Relaxed structures: PdPb2

In PdPb2, every Pd atom was replaced by Rh, Pt or Au. Each began in the structure of PdPb2, and the atoms and the lattice relaxed within its symmetry.

RhPb2 (I4/mcm), relaxed in PBEsol (VASP):
{"group": "I4/mcm", "cell": {"a": 6.677, "c": 5.816}, "sites": [["Pb", "8h", 0.1651, 0.3349, 0], ["Rh", "4a", 0, 0, 0.25]]}

PtPb2 (I4/mcm), relaxed in PBEsol (VASP):
{"group": "I4/mcm", "cell": {"a": 6.968, "c": 5.733}, "sites": [["Pb", "8h", 0.1604, 0.3396, 0], ["Pt", "4a", 0, 0, 0.25]]}

AuPb2 (I4/mcm), relaxed in PBEsol (VASP) (doubtful):
{"group": "I4/mcm", "cell": {"a": 7.354, "c": 5.637}, "sites": [["Au", "4a", 0, 0, 0.25], ["Pb", "8h", 0.1596, 0.3404, 0.5]]}
